Relaxed structures from a DFT study of interstitial H in ZrO2 (Pca21)

They can include metastable forms and reference structures, such as a clean host or a free molecule. Learned potentials proposed many of the starting structures, and made any amorphous part.

A periodic cell (HO64Zr32, charge +1), relaxed in r2SCAN:
97
Lattice="10.5722 0 0 5.2861 -10.1442 0 5.2861 0 -10.1948" pbc="T T T"
Zr 10.738 -8.944 -10.194
Zr 8.076 -1.172 -10.19
O 9.34 -4.842 -8.958
O 14.642 -9.943 -8.917
O 19.922 -9.944 -8.919
O 11.992 -5.243 -8.929
O 17.287 -5.246 -8.912
O 14.639 -4.87 -8.922
O 6.71 -0.159 -8.913
O 11.996 -0.181 -8.924
O 11.289 -7.933 -8.361
O 16.585 -7.941 -8.374
O 13.929 -7.248 -8.37
O 6.004 -2.866 -8.377
O 11.284 -2.88 -8.376
O 8.636 -2.171 -8.36
O 13.927 -2.18 -8.368
O 8.661 -7.24 -8.349
Zr 10.417 -6.19 -7.777
Zr 18.345 -8.952 -7.662
Zr 15.7 -6.241 -7.66
Zr 13.059 -3.87 -7.651
Zr 5.128 -1.175 -7.67
Zr 10.419 -1.167 -7.666
Zr 13.068 -8.943 -7.643
Zr 7.768 -3.872 -7.642
O 9.194 -9.909 -6.359
O 14.46 -9.946 -6.371
O 11.753 -5.309 -6.356
O 6.48 -5.242 -6.36
O 9.14 -4.926 -6.391
O 14.423 -4.88 -6.371
O 6.553 -0.236 -6.375
O 11.819 -0.179 -6.373
O 12.503 -7.972 -5.788
O 7.288 -7.938 -5.822
O 15.173 -7.264 -5.829
O 7.237 -2.9 -5.799
O 12.516 -2.893 -5.823
O 4.586 -2.164 -5.833
O 9.875 -2.193 -5.844
O 9.971 -7.217 -5.732
H 10.734 -6.647 -5.455
Zr 10.796 -9.112 -5.066
Zr 16.042 -8.962 -5.098
Zr 13.424 -6.265 -5.094
Zr 8.022 -6.206 -5.074
Zr 5.435 -3.862 -5.095
Zr 10.736 -3.872 -5.098
Zr 8.133 -1.196 -5.112
Zr 13.385 -1.179 -5.103
O 9.368 -9.979 -3.806
O 14.662 -9.956 -3.825
O 11.999 -5.279 -3.83
O 6.709 -5.236 -3.812
O 9.361 -4.893 -3.836
O 14.652 -4.894 -3.824
O 6.728 -0.206 -3.822
O 12.018 -0.178 -3.819
O 11.282 -7.966 -3.281
O 6.007 -7.937 -3.286
O 13.942 -7.262 -3.264
O 8.632 -7.246 -3.266
O 5.995 -2.88 -3.262
O 11.283 -2.881 -3.286
O 3.358 -2.204 -3.291
O 8.657 -2.186 -3.279
Zr 13.051 -3.892 -2.563
Zr 13.061 -8.951 -2.549
Zr 7.775 -8.946 -2.545
Zr 10.412 -6.265 -2.545
Zr 5.133 -6.25 -2.537
Zr 7.782 -3.869 -2.549
Zr 5.12 -1.199 -2.526
Zr 10.427 -1.174 -2.548
O 9.14 -9.952 -1.263
O 14.438 -9.942 -1.273
O 11.79 -5.253 -1.271
O 6.513 -5.243 -1.272
O 3.857 -4.877 -1.285
O 9.153 -4.875 -1.277
O 1.215 -0.17 -1.266
O 6.506 -0.176 -1.274
O 7.216 -7.939 -0.728
O 12.51 -7.945 -0.73
O 9.864 -7.256 -0.723
O 4.582 -7.234 -0.699
O 1.931 -2.868 -0.741
O 7.221 -2.861 -0.735
O 4.567 -2.174 -0.719
O 9.862 -2.177 -0.725
Zr 10.734 -8.959 -0.005
Zr 8.101 -6.247 -0.013
Zr 13.361 -6.239 -0.015
Zr 5.455 -3.861 -0.03
Zr 10.736 -3.875 -0.008
Zr 8.095 -1.165 -0.012

A periodic cell (HO64Zr32, charge -1), relaxed in r2SCAN:
97
Lattice="10.5722 0 0 5.2861 -10.1442 0 5.2861 0 -10.1948" pbc="T T T"
Zr 8.074 -1.216 -10.172
Zr 13.335 -1.178 -10.171
Zr 15.898 -8.855 -10.081
O 14.665 -10.093 -8.889
O 19.939 -9.969 -8.901
O 11.995 -5.307 -8.95
O 17.259 -5.251 -8.947
O 9.347 -4.9 -8.927
O 14.586 -4.946 -8.922
O 6.73 -0.167 -8.899
O 12.002 -0.173 -8.883
O 14.162 -7.611 -8.816
O 11.341 -7.926 -8.379
O 8.66 -7.275 -8.376
O 5.973 -2.883 -8.381
O 11.287 -2.915 -8.384
O 8.631 -2.245 -8.355
O 16.594 -7.929 -8.291
O 13.911 -2.212 -8.35
Zr 13.063 -8.948 -7.654
Zr 10.404 -6.249 -7.66
Zr 7.737 -3.926 -7.658
Zr 13.051 -3.945 -7.655
Zr 18.339 -8.958 -7.633
Zr 15.544 -6.282 -7.575
Zr 5.115 -1.198 -7.629
Zr 10.431 -1.229 -7.632
H 13.575 -6.417 -7.158
O 9.146 -9.944 -6.354
O 14.439 -9.932 -6.36
O 6.495 -5.285 -6.386
O 11.748 -5.207 -6.377
O 9.135 -4.882 -6.386
O 6.511 -0.204 -6.366
O 11.792 -0.203 -6.351
O 14.522 -4.672 -6.297
O 7.231 -7.984 -5.792
O 12.492 -8.007 -5.8
O 9.866 -7.255 -5.836
O 7.22 -2.883 -5.822
O 12.488 -2.861 -5.828
O 9.845 -2.169 -5.805
O 4.606 -2.119 -5.771
O 15.188 -7.241 -5.744
Zr 13.384 -6.235 -5.194
Zr 10.73 -8.966 -5.101
Zr 16.025 -8.994 -5.081
Zr 8.066 -6.255 -5.127
Zr 5.465 -3.869 -5.085
Zr 10.715 -3.864 -5.098
Zr 8.075 -1.163 -5.096
Zr 13.381 -1.191 -5.089
O 11.988 -5.247 -3.865
O 14.63 -9.966 -3.803
O 9.348 -9.949 -3.789
O 6.696 -5.25 -3.833
O 9.322 -4.865 -3.848
O 14.627 -4.899 -3.812
O 6.701 -0.187 -3.796
O 11.989 -0.192 -3.805
O 5.978 -7.965 -3.278
O 11.27 -7.946 -3.305
O 8.612 -7.254 -3.316
O 13.895 -7.278 -3.267
O 11.26 -2.882 -3.266
O 3.332 -2.192 -3.259
O 8.618 -2.189 -3.272
O 5.978 -2.864 -3.238
Zr 7.758 -8.952 -2.554
Zr 5.085 -6.279 -2.572
Zr 10.407 -6.238 -2.629
Zr 7.74 -3.88 -2.561
Zr 13.045 -3.906 -2.572
Zr 13.009 -8.942 -2.517
Zr 5.11 -1.158 -2.507
Zr 10.384 -1.192 -2.53
O 14.385 -9.965 -1.25
O 6.478 -5.255 -1.3
O 11.767 -5.262 -1.305
O 3.836 -4.896 -1.272
O 9.137 -4.87 -1.29
O 1.173 -0.191 -1.252
O 9.073 -9.964 -1.229
O 6.425 -0.149 -1.22
O 9.849 -7.269 -0.906
O 7.155 -7.933 -0.793
O 12.453 -7.945 -0.681
O 4.543 -7.28 -0.732
O 1.903 -2.899 -0.728
O 7.2 -2.876 -0.723
O 4.548 -2.216 -0.72
O 9.836 -2.195 -0.711
Zr 8.095 -6.276 -0.085
Zr 5.432 -8.963 -0.001
Zr 13.346 -6.257 -0.004
Zr 5.435 -3.909 -0.018
Zr 10.719 -3.904 -0.011

A periodic cell (HO64Zr32, atomic moments summing to 0.7 μB), relaxed in r2SCAN:
97
Lattice="10.5722 0 0 5.2861 -10.1442 0 5.2861 0 -10.1948" pbc="T T T"
Zr 10.711 -8.962 -10.192
Zr 18.652 -6.252 -10.191
Zr 10.727 -3.89 -10.192
Zr 16.01 -3.891 -10.177
O 19.889 -9.962 -8.913
O 14.601 -9.945 -8.909
O 12.002 -5.316 -8.923
O 17.299 -5.247 -8.903
O 9.362 -4.894 -8.907
O 14.634 -4.949 -8.921
O 6.657 -0.256 -8.924
O 11.969 -0.188 -8.914
O 11.261 -7.995 -8.354
O 16.522 -7.934 -8.383
O 8.622 -7.266 -8.365
O 13.842 -7.312 -8.379
O 11.276 -2.9 -8.371
O 8.629 -2.181 -8.373
O 13.916 -2.221 -8.379
O 5.972 -2.913 -8.333
H 13.351 -6.688 -7.761
Zr 12.981 -9.124 -7.623
Zr 18.313 -8.961 -7.644
Zr 10.392 -6.275 -7.638
Zr 15.736 -6.22 -7.587
Zr 7.778 -3.881 -7.64
Zr 13.051 -3.943 -7.627
Zr 5.068 -1.217 -7.645
Zr 10.411 -1.199 -7.649
O 14.418 -9.974 -6.354
O 9.125 -9.945 -6.37
O 6.535 -5.252 -6.351
O 11.756 -5.231 -6.36
O 9.142 -4.888 -6.364
O 6.493 -0.225 -6.367
O 11.77 -0.178 -6.367
O 14.518 -4.733 -6.305
O 12.484 -7.975 -5.863
O 7.207 -7.942 -5.83
O 9.849 -7.259 -5.807
O 15.168 -7.246 -5.829
O 7.229 -2.882 -5.807
O 12.498 -2.867 -5.82
O 9.857 -2.193 -5.831
O 4.587 -2.134 -5.778
Zr 13.388 -6.232 -5.161
Zr 10.734 -8.954 -5.101
Zr 16.007 -8.952 -5.093
Zr 8.087 -6.251 -5.089
Zr 5.452 -3.864 -5.079
Zr 10.727 -3.88 -5.091
Zr 8.093 -1.199 -5.071
Zr 13.366 -1.181 -5.091
O 14.644 -9.962 -3.809
O 9.345 -9.942 -3.814
O 6.698 -5.252 -3.814
O 11.982 -5.256 -3.817
O 9.342 -4.879 -3.82
O 14.631 -4.873 -3.792
O 6.708 -0.181 -3.818
O 11.99 -0.177 -3.815
O 11.272 -7.954 -3.278
O 5.997 -7.945 -3.281
O 13.929 -7.283 -3.298
O 11.279 -2.874 -3.268
O 3.339 -2.179 -3.25
O 8.642 -2.189 -3.263
O 8.627 -7.245 -3.249
O 5.995 -2.862 -3.249
Zr 7.759 -8.954 -2.551
Zr 13.051 -8.951 -2.553
Zr 5.091 -6.262 -2.564
Zr 10.424 -6.245 -2.567
Zr 7.753 -3.877 -2.561
Zr 13.046 -3.897 -2.554
Zr 5.114 -1.167 -2.551
Zr 10.414 -1.18 -2.538
O 9.141 -9.954 -1.267
O 14.422 -9.96 -1.264
O 6.498 -5.265 -1.282
O 11.777 -5.262 -1.256
O 3.849 -4.884 -1.254
O 9.151 -4.86 -1.288
O 1.214 -0.182 -1.266
O 6.496 -0.192 -1.266
O 7.195 -7.954 -0.727
O 12.489 -7.95 -0.727
O 4.558 -7.269 -0.728
O 9.837 -7.259 -0.722
O 1.922 -2.889 -0.712
O 7.218 -2.899 -0.715
O 4.573 -2.192 -0.715
O 9.863 -2.186 -0.708
Zr 8.069 -6.226 -0.101
Zr 10.722 -8.954 -0.005
Zr 2.8 -1.196 -0.022
Zr 8.077 -1.192 0

A periodic cell (HO64Zr32, charge +1), relaxed in r2SCAN:
97
Lattice="10.5722 0 0 5.2861 -10.1442 0 5.2861 0 -10.1948" pbc="T T T"
Zr 16.005 -8.958 -10.184
Zr 18.666 -6.263 -10.19
Zr 10.716 -3.887 -10.189
Zr 8.088 -1.181 -10.189
Zr 13.366 -1.188 -10.193
O 14.638 -9.952 -8.89
O 19.916 -9.952 -8.909
O 11.985 -5.259 -8.914
O 17.261 -5.259 -8.925
O 9.341 -4.892 -8.908
O 14.611 -4.855 -8.933
O 6.705 -0.188 -8.906
O 11.988 -0.191 -8.914
O 11.284 -7.953 -8.366
O 16.585 -7.942 -8.353
O 8.643 -7.265 -8.36
O 13.923 -7.254 -8.368
O 5.99 -2.886 -8.362
O 11.271 -2.883 -8.356
O 8.637 -2.191 -8.355
O 13.912 -2.174 -8.354
Zr 18.35 -8.986 -7.698
Zr 15.667 -6.22 -7.712
Zr 7.76 -3.893 -7.66
Zr 13.047 -3.884 -7.651
Zr 13.045 -8.96 -7.64
Zr 10.423 -6.253 -7.646
Zr 5.12 -1.189 -7.641
Zr 10.403 -1.189 -7.628
O 9.121 -9.922 -6.354
O 6.539 -5.301 -6.368
O 11.813 -5.262 -6.364
O 14.455 -4.897 -6.376
O 9.197 -4.826 -6.363
O 6.484 -0.184 -6.355
O 11.777 -0.141 -6.358
O 14.398 -9.971 -6.334
H 16.944 -7.321 -5.947
O 12.523 -7.95 -5.813
O 7.189 -7.872 -5.796
O 15.253 -7.285 -5.835
O 9.855 -7.245 -5.808
O 7.225 -2.908 -5.822
O 12.517 -2.866 -5.825
O 4.583 -2.185 -5.815
O 9.878 -2.16 -5.783
Zr 10.736 -8.953 -5.087
Zr 13.398 -6.258 -5.096
Zr 5.453 -3.898 -5.101
Zr 10.779 -3.863 -5.102
Zr 8.059 -1.215 -5.079
Zr 13.388 -1.174 -5.092
Zr 15.929 -9.073 -5.025
Zr 8.206 -6.129 -5.047
O 14.616 -10.001 -3.778
O 9.352 -9.949 -3.811
O 6.733 -5.251 -3.808
O 12.03 -5.261 -3.82
O 9.391 -4.869 -3.806
O 14.663 -4.9 -3.817
O 6.705 -0.182 -3.807
O 11.985 -0.194 -3.817
O 5.984 -7.977 -3.26
O 11.286 -7.951 -3.263
O 8.652 -7.251 -3.269
O 13.942 -7.293 -3.296
O 5.993 -2.873 -3.283
O 11.291 -2.892 -3.256
O 3.351 -2.188 -3.276
O 8.633 -2.204 -3.253
Zr 13.041 -8.962 -2.527
Zr 7.762 -8.95 -2.547
Zr 5.133 -6.272 -2.545
Zr 10.431 -6.261 -2.525
Zr 7.753 -3.875 -2.519
Zr 13.072 -3.89 -2.544
Zr 5.117 -1.183 -2.544
Zr 10.413 -1.217 -2.513
O 14.426 -9.961 -1.252
O 9.138 -9.948 -1.255
O 6.492 -5.26 -1.26
O 11.799 -5.258 -1.268
O 3.859 -4.893 -1.264
O 9.145 -4.886 -1.271
O 1.216 -0.188 -1.262
O 6.491 -0.186 -1.257
O 12.498 -7.956 -0.713
O 7.213 -7.949 -0.727
O 4.568 -7.269 -0.725
O 9.866 -7.25 -0.702
O 1.928 -2.876 -0.719
O 7.206 -2.884 -0.711
O 4.566 -2.192 -0.722
O 9.853 -2.193 -0.709
Zr 5.446 -8.964 -0.002
Zr 8.075 -6.25 -0.011
Zr 10.739 -3.887 -0.011

A periodic cell (HO64Zr32, charge -1), relaxed in r2SCAN:
97
Lattice="10.5722 0 0 5.2861 -10.1442 0 5.2861 0 -10.1948" pbc="T T T"
Zr 10.755 -8.946 -10.175
Zr 8.136 -1.188 -10.163
Zr 16.028 -8.969 -10.149
O 14.71 -9.985 -8.865
O 19.963 -9.943 -8.891
O 11.999 -5.274 -8.937
O 17.298 -5.24 -8.92
O 9.369 -4.875 -8.949
O 14.654 -4.882 -8.947
O 6.747 -0.179 -8.894
O 12.062 -0.174 -8.872
O 11.284 -2.874 -8.564
O 11.299 -7.942 -8.356
O 16.593 -7.917 -8.366
O 13.938 -7.266 -8.371
O 8.661 -7.237 -8.365
O 6.015 -2.864 -8.361
O 13.982 -2.209 -8.441
O 8.681 -2.188 -8.319
Zr 10.418 -6.233 -7.657
Zr 15.701 -6.231 -7.671
Zr 7.791 -3.878 -7.651
Zr 13.035 -3.866 -7.738
Zr 13.086 -8.965 -7.627
Zr 18.348 -8.93 -7.607
Zr 5.12 -1.175 -7.641
Zr 10.529 -1.284 -7.529
O 6.512 -5.248 -6.379
O 11.841 -5.18 -6.364
O 9.174 -4.874 -6.392
O 14.426 -4.834 -6.397
O 9.106 -9.993 -6.341
O 14.406 -9.965 -6.329
O 12.232 -2.5 -6.317
O 6.475 -0.175 -6.348
O 11.732 -0.024 -6.349
O 7.227 -7.894 -5.793
O 12.508 -7.933 -5.809
O 9.88 -7.257 -5.835
O 15.143 -7.225 -5.839
O 7.194 -2.869 -5.822
O 4.504 -2.222 -5.805
O 9.826 -2.2 -5.723
Zr 10.723 -8.95 -5.08
Zr 15.99 -8.913 -5.081
Zr 8.123 -6.214 -5.107
Zr 13.378 -6.219 -5.111
Zr 5.454 -3.903 -5.11
Zr 13.345 -1.252 -5.07
Zr 8.076 -1.179 -5.081
Zr 10.874 -3.841 -5.026
H 12.891 -3.596 -4.57
O 9.34 -9.935 -3.812
O 14.624 -9.93 -3.797
O 11.924 -5.424 -3.768
O 6.716 -5.257 -3.838
O 14.666 -4.923 -3.83
O 9.365 -4.849 -3.84
O 6.7 -0.184 -3.803
O 11.972 -0.209 -3.811
O 8.635 -7.25 -3.265
O 13.938 -7.276 -3.285
O 5.974 -2.883 -3.282
O 6.005 -7.968 -3.249
O 11.254 -7.999 -3.234
O 11.204 -2.902 -3.16
O 3.342 -2.093 -3.179
O 8.605 -2.145 -3.234
Zr 7.777 -8.978 -2.551
Zr 7.783 -3.878 -2.574
Zr 13.034 -3.885 -2.633
Zr 13.042 -8.942 -2.538
Zr 5.133 -6.267 -2.55
Zr 10.397 -6.261 -2.541
Zr 5.129 -1.165 -2.539
Zr 10.392 -1.139 -2.524
O 6.53 -5.273 -1.299
O 11.798 -5.237 -1.268
O 3.86 -4.888 -1.315
O 9.157 -4.88 -1.287
O 1.224 -0.174 -1.254
O 9.158 -9.935 -1.239
O 14.436 -9.937 -1.25
O 6.507 -0.181 -1.236
O 7.242 -2.881 -0.768
O 7.235 -7.951 -0.72
O 12.521 -7.939 -0.714
O 4.593 -7.251 -0.717
O 9.882 -7.26 -0.691
O 1.962 -2.868 -0.698
O 4.59 -2.182 -0.737
O 9.876 -2.164 -0.715
Zr 5.445 -3.899 -0.08
Zr 8.114 -6.261 -0.018
Zr 13.38 -6.234 -0.015
Zr 10.764 -3.855 -0.018
Zr 8.095 -1.182 0

A periodic cell (HO64Zr32, charge -1), relaxed in r2SCAN:
97
Lattice="10.5722 0 0 5.2861 -10.1442 0 5.2861 0 -10.1948" pbc="T T T"
Zr 10.733 -8.965 -10.152
Zr 16.024 -8.935 -10.165
Zr 18.663 -6.244 -10.181
Zr 10.749 -3.844 -10.193
Zr 8.083 -1.167 -10.19
Zr 13.388 -1.184 -10.157
O 19.98 -9.969 -8.856
O 14.66 -9.927 -8.888
O 12.005 -5.22 -8.895
O 17.275 -5.242 -8.916
O 9.361 -4.862 -8.919
O 14.643 -4.859 -8.927
O 6.754 -0.158 -8.87
O 12.021 -0.151 -8.887
O 5.986 -2.85 -8.516
O 11.285 -7.905 -8.354
O 11.303 -2.833 -8.374
O 8.686 -2.186 -8.428
O 16.572 -7.923 -8.342
O 8.63 -7.238 -8.342
O 13.928 -7.217 -8.347
O 13.949 -2.175 -8.333
Zr 7.746 -3.833 -7.699
Zr 13.046 -8.906 -7.614
Zr 18.353 -8.937 -7.602
Zr 10.403 -6.213 -7.64
Zr 15.695 -6.216 -7.636
Zr 13.066 -3.864 -7.629
Zr 5.203 -1.236 -7.553
Zr 10.412 -1.155 -7.633
O 6.535 -5.193 -6.353
O 11.779 -5.22 -6.355
O 14.444 -4.863 -6.372
O 9.135 -4.804 -6.371
O 9.124 -9.948 -6.325
O 14.401 -9.938 -6.341
O 11.766 -0.15 -6.341
O 6.456 -0.039 -6.338
O 7.028 -2.548 -6.194
O 7.214 -7.911 -5.776
O 12.492 -7.881 -5.792
O 9.835 -7.211 -5.82
O 15.154 -7.235 -5.808
O 12.473 -2.85 -5.813
O 4.546 -2.195 -5.758
O 9.818 -2.176 -5.823
Zr 10.696 -8.897 -5.074
Zr 16.017 -8.923 -5.064
Zr 8.072 -6.162 -5.079
Zr 13.389 -6.198 -5.092
Zr 10.719 -3.865 -5.089
Zr 8.072 -1.158 -5.095
Zr 13.368 -1.169 -5.073
Zr 5.575 -3.851 -5.02
H 7.541 -3.82 -4.607
O 9.339 -9.93 -3.795
O 14.616 -9.927 -3.803
O 11.997 -5.244 -3.814
O 9.393 -4.939 -3.804
O 14.624 -4.836 -3.815
O 6.692 -0.19 -3.799
O 11.986 -0.189 -3.799
O 6.583 -5.502 -3.72
O 8.635 -7.271 -3.256
O 13.9 -7.246 -3.26
O 11.268 -2.869 -3.268
O 8.645 -2.147 -3.272
O 5.932 -8.033 -3.18
O 11.275 -7.959 -3.243
O 5.941 -2.877 -3.206
O 3.33 -2.147 -3.238
Zr 7.736 -3.902 -2.65
Zr 13.06 -3.874 -2.556
Zr 13.048 -8.961 -2.536
Zr 7.745 -8.939 -2.528
Zr 5.077 -6.267 -2.514
Zr 10.415 -6.265 -2.526
Zr 10.396 -1.16 -2.545
Zr 5.102 -1.135 -2.524
O 11.795 -5.254 -1.274
O 3.851 -4.878 -1.259
O 9.128 -4.875 -1.295
O 9.14 -9.931 -1.244
O 14.419 -9.94 -1.237
O 6.493 -5.225 -1.238
O 1.206 -0.185 -1.233
O 6.493 -0.16 -1.244
O 7.223 -7.938 -0.69
O 12.501 -7.931 -0.715
O 4.57 -7.26 -0.664
O 9.864 -7.238 -0.691
O 1.939 -2.869 -0.74
O 7.221 -2.843 -0.735
O 4.571 -2.166 -0.731
O 9.848 -2.178 -0.747
Zr 10.715 -3.879 -0.052
Zr 8.077 -6.22 0

A periodic cell (HO128Zr64, charge +1), relaxed in r2SCAN:
193
Lattice="0 10.1442 10.1948 0 10.1442 -10.1948 -10.5722 10.1442 0" pbc="T T T"
O -1.216 10.331 -8.913
O -3.854 15.022 -8.902
O -6.498 15.398 -8.913
O -9.146 20.108 -8.911
O -7.218 18.096 -8.364
O -1.912 13.036 -8.341
Zr -0.156 8.946 -7.663
Zr -2.797 11.32 -7.659
Zr -5.445 14.025 -7.648
Zr -8.085 16.39 -7.647
O -1.378 10.366 -6.351
O -4.082 15.031 -6.35
O -6.711 15.393 -6.364
O -9.31 20.044 -6.368
O -0.695 7.965 -5.816
O -3.283 12.339 -5.817
O -5.971 13.018 -5.816
O -8.623 17.381 -5.807
O -3.341 17.389 -5.805
O -5.981 18.092 -5.83
O -8.648 22.451 -5.788
O -0.607 13.061 -5.725
H -10.44 23.767 -5.424
Zr -2.472 8.953 -5.094
Zr -5.109 11.322 -5.094
Zr -7.76 14.021 -5.097
Zr -2.549 14.068 -5.066
Zr -10.405 16.391 -5.1
Zr -5.132 16.402 -5.088
Zr -7.729 19.074 -5.109
Zr -10.348 21.313 -5.062
O -1.208 5.246 -3.822
O -3.846 9.956 -3.815
O -6.488 10.321 -3.823
O -1.2 10.303 -3.798
O -9.142 15.016 -3.822
O -3.863 15.038 -3.803
O -6.498 15.392 -3.814
O -1.212 15.384 -3.826
O -9.138 20.07 -3.817
O -3.852 20.094 -3.816
O -6.499 20.464 -3.814
O -9.149 25.142 -3.826
O -1.932 7.939 -3.274
O -4.566 12.34 -3.284
O -7.216 13.018 -3.266
O -1.939 13.027 -3.262
O -9.864 17.389 -3.26
O -4.572 17.407 -3.266
O -7.206 18.084 -3.28
O -1.923 18.09 -3.271
O -9.862 22.455 -3.277
O -7.206 23.161 -3.267
Zr -2.801 6.246 -2.553
Zr -8.086 11.317 -2.551
Zr -8.083 16.387 -2.56
Zr -0.154 3.881 -2.549
Zr -0.164 8.928 -2.522
Zr -5.445 8.952 -2.546
Zr -2.797 11.329 -2.542
Zr -5.449 14.024 -2.543
Zr -0.161 14.011 -2.53
Zr -2.798 16.411 -2.533
Zr -5.44 19.102 -2.541
Zr -8.08 21.474 -2.539
O -1.421 5.254 -1.282
O -4.07 9.955 -1.267
O -6.711 10.324 -1.269
O -1.429 10.324 -1.259
O -9.343 15.025 -1.274
O -4.069 15.027 -1.263
O -6.709 15.398 -1.267
O -1.42 15.396 -1.269
O -9.351 20.097 -1.269
O -4.061 20.099 -1.267
O -6.707 20.474 -1.264
O -9.35 25.167 -1.271
O -0.698 2.896 -0.692
O -3.348 7.258 -0.723
O -5.99 7.951 -0.716
O -0.714 7.954 -0.714
O -8.635 12.328 -0.723
O -3.356 12.332 -0.723
O -5.995 13.022 -0.722
O -0.708 13.017 -0.716
O -8.636 17.411 -0.734
O -3.346 17.403 -0.718
O -5.992 18.094 -0.72
O -0.706 18.092 -0.721
O -8.634 22.476 -0.726
O -3.341 22.472 -0.714
O -5.985 23.165 -0.715
O -8.635 27.546 -0.731
Zr -2.49 3.892 -0.014
Zr -5.121 6.255 0.002
Zr -7.766 8.954 -0.002
Zr -2.492 8.959 0.006
Zr -10.403 11.327 -0.002
Zr -5.124 11.321 0
Zr -7.757 14.02 -0.009
Zr -2.482 14.028 0
Zr -10.397 16.409 -0.031
Zr -5.123 16.398 0.002
Zr -7.758 19.105 -0.002
Zr -2.477 19.103 -0.004
Zr -10.407 21.465 0.002
Zr -5.118 21.464 0.002
Zr -7.761 24.172 -0.002
Zr -10.402 26.534 -0.005
O -1.226 5.287 1.245
O -3.861 9.957 1.282
O -6.505 10.332 1.28
O -1.213 10.327 1.283
O -9.151 15.03 1.268
O -3.858 15.024 1.283
O -6.504 15.397 1.278
O -1.214 15.402 1.28
O -9.142 20.093 1.28
O -3.856 20.092 1.28
O -6.495 20.466 1.284
O -9.14 25.167 1.279
O -4.574 7.259 1.829
O -1.938 7.956 1.834
O -9.859 12.339 1.837
O -4.575 12.331 1.827
O -7.221 13.026 1.831
O -1.932 13.023 1.828
O -9.861 17.392 1.825
O -4.572 17.399 1.829
O -7.216 18.088 1.828
O -1.929 18.1 1.834
O -9.855 22.47 1.828
O -4.558 22.472 1.833
O -7.209 23.162 1.828
O -9.855 27.547 1.822
Zr -0.153 3.938 2.423
Zr -5.442 8.967 2.536
Zr -0.16 8.956 2.543
Zr -5.44 14.03 2.545
Zr -0.156 14.025 2.545
Zr -8.079 16.405 2.549
Zr -2.801 16.393 2.549
Zr -5.435 19.1 2.547
Zr -2.806 6.261 2.555
Zr -8.081 11.33 2.551
Zr -2.798 11.326 2.552
Zr -8.082 21.463 2.55
O -1.429 5.207 3.812
O -4.059 9.944 3.831
O -6.695 10.33 3.828
O -1.417 10.324 3.831
O -9.387 14.971 3.837
O -4.066 15.026 3.831
O -6.713 15.394 3.83
O -1.42 15.399 3.829
O -9.345 20.085 3.83
O -4.042 20.106 3.828
O -6.697 20.466 3.83
O -9.353 25.162 3.827
O -0.709 7.939 4.365
O -3.346 12.325 4.379
O -5.988 13.014 4.373
O -0.702 13.017 4.376
O -8.632 17.379 4.375
O -3.343 17.406 4.379
O -5.987 18.092 4.372
O -8.626 22.465 4.378
Zr -2.475 8.957 5.096
Zr -5.114 11.314 5.099
Zr -7.727 14.015 5.101
Zr -2.474 14.025 5.098
Zr -10.412 16.415 5.101
Zr -5.116 16.395 5.099
Zr -7.758 19.096 5.097
Zr -10.402 21.461 5.098
O -1.209 10.321 6.379
O -3.854 15.02 6.382
O -6.496 15.388 6.377
O -9.136 20.088 6.38
O -4.569 12.325 6.927
O -1.927 13.02 6.932
O -9.861 17.391 6.918
O -4.576 17.399 6.924
O -7.215 18.084 6.919
O -9.862 22.465 6.929
Zr -0.151 8.955 7.646
Zr -2.797 11.321 7.646
Zr -8.088 16.385 7.641
Zr -5.434 14.022 7.652
O -1.414 10.329 8.928
O -4.063 15.023 8.934
O -6.706 15.397 8.926
O -9.352 20.095 8.931
